Relaxed structures: Mg2LaPd

Films of Mg2LaPd were cut with (001), (010), (100) or (110) faces. Each has the bulk's composition, and bare surfaces. The in-plane lattice was held at the bulk's, and all atoms relaxed.

The (001) surface of Mg2LaPd (Cmcm), 12.4 Å film, relaxed in r2SCAN:
12
Lattice="5.6726 -0.0092 0 -1.6658 4.0247 0 0 0 24.5365" pbc="T T F"
Mg 0.715 2.653 6.569
Pd 2.158 0.893 8.034
La 3.424 3.774 8.173
Mg 0.639 2.621 9.745
Mg 3.318 1.373 10.63
La 0.544 0.225 12.268
Pd 1.844 3.12 12.268
Mg 3.318 1.373 13.907
Mg 0.639 2.621 14.791
La 3.424 3.774 16.363
Pd 2.158 0.893 16.503
Mg 0.715 2.653 17.968

The (001) surface of Mg2LaPd (Cmcm), 12.4 Å film, relaxed in PBEsol:
12
Lattice="5.6088 -0.0002 0 -1.6408 3.9643 0 0 0 24.5365" pbc="T T F"
Mg 0.692 2.608 6.585
Pd 2.15 0.89 8.064
La 3.38 3.721 8.204
Mg 0.623 2.58 9.762
Mg 3.304 1.368 10.642
La 0.554 0.229 12.268
Pd 1.823 3.076 12.268
Mg 3.304 1.368 13.895
Mg 0.623 2.58 14.775
La 3.38 3.721 16.333
Pd 2.15 0.89 16.473
Mg 0.692 2.608 17.952

The (010) surface of Mg2LaPd (Cmcm), 10.4 Å film, relaxed in r2SCAN:
16
Lattice="8.3385 0 0 0 4.3559 0 0 0 22.1011" pbc="T T F"
La 2.085 0 6.514
Mg 4.732 2.178 7.432
Mg 7.776 2.178 7.432
Pd 6.254 0 8.204
Pd 2.085 2.178 8.433
Mg 0.447 0 9.427
Mg 3.722 0 9.427
La 6.254 2.178 10.454
La 2.085 2.178 11.647
Mg 4.617 0 12.674
Mg 7.891 0 12.674
Pd 6.254 2.178 13.668
Pd 2.085 0 13.897
Mg 0.563 2.178 14.669
Mg 3.606 2.178 14.669
La 6.254 0 15.587

The (010) surface of Mg2LaPd (Cmcm), 10.4 Å film, relaxed in PBEsol:
16
Lattice="8.2866 0 0 0 4.2904 0 0 0 22.1011" pbc="T T F"
La 2.072 0 6.578
Mg 4.695 2.145 7.434
Mg 7.735 2.145 7.434
Pd 6.215 0 8.245
Pd 2.072 2.145 8.5
Mg 0.443 0 9.468
Mg 3.701 0 9.468
La 6.215 2.145 10.435
La 2.072 2.145 11.666
Mg 4.586 0 12.633
Mg 7.844 0 12.633
Pd 6.215 2.145 13.601
Pd 2.072 0 13.856
Mg 0.551 2.145 14.667
Mg 3.592 2.145 14.667
La 6.215 0 15.523

The (100) surface of Mg2LaPd (Cmcm), 10.7 Å film, relaxed in r2SCAN:
40
Lattice="10.4757 0 0 0 8.3385 0 0 0 21.5801" pbc="T T F"
Mg 8.84 0.36 6.439
Mg 8.84 3.81 6.439
Mg 1.636 4.529 6.439
Mg 1.636 7.979 6.439
La 5.72 2.085 6.559
La 4.756 6.254 6.559
Pd 2.947 2.085 6.673
Pd 7.529 6.254 6.673
Pd 8.081 2.085 8.502
Pd 2.394 6.254 8.502
La 0.607 2.085 8.551
La 9.869 6.254 8.551
Mg 3.615 0.421 8.676
Mg 3.615 3.748 8.676
Mg 6.861 4.59 8.676
Mg 6.861 7.918 8.676
Mg 8.903 0.473 10.79
Pd 2.867 2.085 10.79
La 5.882 2.085 10.79
Mg 8.903 3.696 10.79
Mg 1.573 4.643 10.79
La 4.594 6.254 10.79
Pd 7.608 6.254 10.79
Mg 1.573 7.865 10.79
Mg 3.615 0.421 12.904
Mg 3.615 3.748 12.904
Mg 6.861 4.59 12.904
Mg 6.861 7.918 12.904
La 0.607 2.085 13.029
La 9.869 6.254 13.029
Pd 8.081 2.085 13.078
Pd 2.394 6.254 13.078
Pd 2.947 2.085 14.907
Pd 7.529 6.254 14.907
La 5.72 2.085 15.021
La 4.756 6.254 15.021
Mg 8.84 0.36 15.141
Mg 8.84 3.81 15.141
Mg 1.636 4.529 15.141
Mg 1.636 7.979 15.141

The (100) surface of Mg2LaPd (Cmcm), 10.7 Å film, relaxed in PBEsol:
40
Lattice="10.3647 0 0 0 8.2866 0 0 0 21.5801" pbc="T T F"
Mg 8.756 0.357 6.487
Mg 8.756 3.787 6.487
Mg 1.608 4.5 6.487
Mg 1.608 7.93 6.487
La 5.672 2.072 6.632
La 4.693 6.215 6.632
Pd 2.915 2.072 6.726
Pd 7.45 6.215 6.726
Pd 7.993 2.072 8.537
Pd 2.371 6.215 8.537
La 0.614 2.072 8.586
La 9.75 6.215 8.586
Mg 3.594 0.414 8.715
Mg 3.594 3.729 8.715
Mg 6.771 4.558 8.715
Mg 6.771 7.872 8.715
Mg 8.826 0.473 10.79
Pd 2.812 2.072 10.79
La 5.821 2.072 10.79
Mg 8.826 3.67 10.79
Mg 1.538 4.616 10.79
La 4.543 6.215 10.79
Pd 7.553 6.215 10.79
Mg 1.538 7.814 10.79
Mg 3.594 0.414 12.865
Mg 3.594 3.729 12.865
Mg 6.771 4.558 12.865
Mg 6.771 7.872 12.865
La 0.614 2.072 12.994
Pd 7.993 2.072 13.043
Pd 2.371 6.215 13.043
La 9.75 6.215 12.994
Pd 2.915 2.072 14.854
La 5.672 2.072 14.948
La 4.693 6.215 14.948
Pd 7.45 6.215 14.854
Mg 8.756 0.357 15.093
Mg 8.756 3.787 15.093
Mg 1.608 4.5 15.093
Mg 1.608 7.93 15.093

The (110) surface of Mg2LaPd (Cmcm), 11.9 Å film, relaxed in r2SCAN:
24
Lattice="8.3385 0 0 0 5.6726 0 0 0 23.6826" pbc="T T F"
Mg 4.566 4.892 6.447
Mg 7.942 4.892 6.447
Pd 2.085 4.063 7.107
La 6.254 2.183 7.734
La 2.085 1.177 7.956
Pd 6.254 5.123 8.596
Mg 0.47 4.022 9.253
Mg 3.699 4.022 9.253
Mg 4.605 1.012 10.458
Mg 7.903 1.012 10.458
Pd 2.085 5.515 10.948
La 6.254 3.903 11.581
La 2.085 2.735 12.101
Pd 6.254 1.123 12.735
Mg 0.435 5.625 13.224
Mg 3.734 5.625 13.224
Mg 4.639 2.615 14.429
Mg 7.869 2.615 14.429
Pd 2.085 1.514 15.087
La 6.254 5.46 15.727
La 2.085 4.455 15.949
Pd 6.254 2.574 16.576
Mg 0.396 1.745 17.235
Mg 3.773 1.745 17.235

The (110) surface of Mg2LaPd (Cmcm), 11.9 Å film, relaxed in PBEsol:
24
Lattice="8.2866 0 0 0 5.6088 0 0 0 23.6826" pbc="T T F"
Mg 4.531 4.865 6.501
Mg 7.899 4.865 6.501
Pd 2.072 4.002 7.174
La 6.215 2.186 7.784
La 2.072 1.156 8.026
Pd 6.215 5.078 8.655
Mg 0.455 3.963 9.302
Mg 3.689 3.963 9.302
Mg 4.579 1.019 10.472
Mg 7.851 1.019 10.472
Pd 2.072 5.472 10.948
La 6.215 3.864 11.586
La 2.072 2.698 12.097
Pd 6.215 1.09 12.734
Mg 0.436 5.544 13.211
Mg 3.707 5.544 13.211
Mg 4.598 2.6 14.381
Mg 7.832 2.6 14.381
Pd 2.072 1.485 15.028
La 6.215 5.407 15.657
La 2.072 4.376 15.898
Pd 6.215 2.561 16.509
Mg 0.388 1.698 17.182
Mg 3.755 1.698 17.182
